Relaxed structures: BaMg14Ga

Biaxial strain was applied to BaMg14Ga in the (010) plane. Positive strain is tensile. Indices refer to the conventional cell of the ordered crystal (Amm2). The atoms and the rest of the lattice relaxed, so that the only stress is the imposed one.

BaMg14Ga (Amm2), relaxed in LDA (VASP):
{"group": "Amm2", "cell": {"a": 10.167, "b": 6.299, "c": 11.587}, "sites": [["Ba", "2b", 0.5, 0, 0.1904], ["Ga", "2b", 0.5, 0, 0.6407], ["Mg", "2a", 0, 0, 0.1663], ["Mg", "2a", 0, 0, 0.6685], ["Mg", "4c", 0.2319, 0, 0.3401], ["Mg", "4c", 0.2735, 0, 0.8183], ["Mg", "4d", 0, 0.24, 0.9166], ["Mg", "4e", 0.5, 0.2489, 0.4386], ["Mg", "8f", 0.2418, 0.248, 0.5767]]}

BaMg14Ga (Amm2), -1% biaxial strain in the (010) plane, relaxed in LDA (VASP):
{"group": "Amm2", "cell": {"a": 10.065, "b": 6.349, "c": 11.473}, "sites": [["Ba", "2b", 0.5, 0, 0.1879], ["Ga", "2b", 0.5, 0, 0.6421], ["Mg", "2a", 0, 0, 0.1659], ["Mg", "2a", 0, 0, 0.6673], ["Mg", "4c", 0.2322, 0, 0.3405], ["Mg", "4c", 0.2726, 0, 0.82], ["Mg", "4d", 0, 0.2388, 0.9156], ["Mg", "4e", 0.5, 0.247, 0.437], ["Mg", "8f", 0.2416, 0.247, 0.5777]]}

BaMg14Ga (Amm2), -0.5% biaxial strain in the (010) plane, relaxed in LDA (VASP):
{"group": "Amm2", "cell": {"a": 10.116, "b": 6.324, "c": 11.531}, "sites": [["Ba", "2b", 0.5, 0, 0.1892], ["Ga", "2b", 0.5, 0, 0.6415], ["Mg", "2a", 0, 0, 0.1661], ["Mg", "2a", 0, 0, 0.6678], ["Mg", "4c", 0.232, 0, 0.3403], ["Mg", "4c", 0.273, 0, 0.8192], ["Mg", "4d", 0, 0.2394, 0.916], ["Mg", "4e", 0.5, 0.2479, 0.4378], ["Mg", "8f", 0.2417, 0.2476, 0.5772]]}

BaMg14Ga (Amm2), +0.5% biaxial strain in the (010) plane, relaxed in LDA (VASP):
{"group": "Amm2", "cell": {"a": 10.217, "b": 6.274, "c": 11.646}, "sites": [["Ba", "2b", 0.5, 0, 0.1916], ["Ga", "2b", 0.5, 0, 0.64], ["Mg", "2a", 0, 0, 0.1666], ["Mg", "2a", 0, 0, 0.6691], ["Mg", "4c", 0.2317, 0, 0.3399], ["Mg", "4c", 0.274, 0, 0.8175], ["Mg", "4d", 0, 0.2407, 0.9171], ["Mg", "4e", 0.5, 0.2496, 0.4394], ["Mg", "8f", 0.2419, 0.2484, 0.5762]]}

BaMg14Ga (Amm2), +1% biaxial strain in the (010) plane, relaxed in LDA (VASP):
{"group": "Amm2", "cell": {"a": 10.268, "b": 6.248, "c": 11.704}, "sites": [["Ba", "2b", 0.5, 0, 0.1928], ["Ga", "2b", 0.5, 0, 0.6392], ["Mg", "2a", 0, 0, 0.1669], ["Mg", "2a", 0, 0, 0.6697], ["Mg", "4c", 0.2316, 0, 0.3397], ["Mg", "4c", 0.2746, 0, 0.8167], ["Mg", "4d", 0, 0.2413, 0.9177], ["Mg", "4e", 0.5, 0.2497, 0.94], ["Mg", "8f", 0.242, 0.2487, 0.5758]]}

BaMg14Ga (Amm2), +1% biaxial strain in the (010) plane, relaxed in r2SCAN (VASP):
{"group": "Amm2", "cell": {"a": 10.434, "b": 6.335, "c": 11.869}, "sites": [["Ba", "2b", 0.5, 0, 0.195], ["Ga", "2b", 0.5, 0, 0.6356], ["Mg", "2a", 0, 0, 0.1668], ["Mg", "2a", 0, 0, 0.6694], ["Mg", "4c", 0.2291, 0, 0.3397], ["Mg", "4c", 0.2717, 0, 0.8185], ["Mg", "4d", 0, 0.2412, 0.9181], ["Mg", "4e", 0.5, 0.2477, 0.9408], ["Mg", "8f", 0.2409, 0.2486, 0.5747]]}

BaMg14Ga (Amm2), +1% biaxial strain in the (010) plane, other dimensions held, relaxed in LDA (VASP):
{"group": "Amm2", "cell": {"a": 10.268, "b": 6.299, "c": 11.704}, "sites": [["Ba", "2b", 0.5, 0, 0.1917], ["Ga", "2b", 0.5, 0, 0.6394], ["Mg", "2a", 0, 0, 0.1666], ["Mg", "2a", 0, 0, 0.6692], ["Mg", "4c", 0.2316, 0, 0.3401], ["Mg", "4c", 0.2745, 0, 0.8171], ["Mg", "4d", 0, 0.2407, 0.9172], ["Mg", "4e", 0.5, 0.2495, 0.4397], ["Mg", "8f", 0.2417, 0.2484, 0.5762]]}
